Crystal record: SbVP2Br2 (P-6m2)

The starting structure is that of WSe2 (P6_3/mmc), with Se replaced by equal parts of P and Br and W replaced by equal parts of Sb and V in one ordered arrangement.

PBE+D3(BJ): plane-wave DFT (VASP), gave the structure
r2SCAN: meta-GGA DFT (GPAW), at the PBE+D3(BJ) geometry

Computing times, on virtual CPUs of a shared server
Method | k-points | One run
PBE+D3(BJ) (VASP) | 12×12×3 | not given
r2SCAN (GPAW) | 12×12×3 | 6.8 min on 2 CPUs
One run is the wall time to compute the 6-atom cell from scratch, at fixed geometry with those k-points, plus any analysis of its bands, orbitals and charges, which differs between methods.

A machine-learned potential finds that this structure, once disturbed, distorts and gains at least 68 meV per atom. The density of states is a broadened average over interpolated bands, and can be 20% or more from the value at the Fermi level itself. The formation energy's elemental references include the Br2 molecule and orthorhombic P.

The crystal is hexagonal, P-6m2 (No. 187), with a = 3.591 Å, c = 12.377 Å. Its sites are P 2i (2/3, 1/3, 0.0908); V 1c (1/3, 2/3, 0); Br 2h (1/3, 2/3, 0.3251); Sb 1f (2/3, 1/3, 1/2).

Formation energy (eV/atom): PBE+D3(BJ) gives −0.269
Volume per atom (Å³): PBE+D3(BJ) gives 23.04
Density of states at E_F (states/eV per atom): PBE+D3(BJ) gives 0.56, r2SCAN gives 0.49

It has no band gap in PBE+D3(BJ), and the states at the Fermi level are mainly V d and Br p.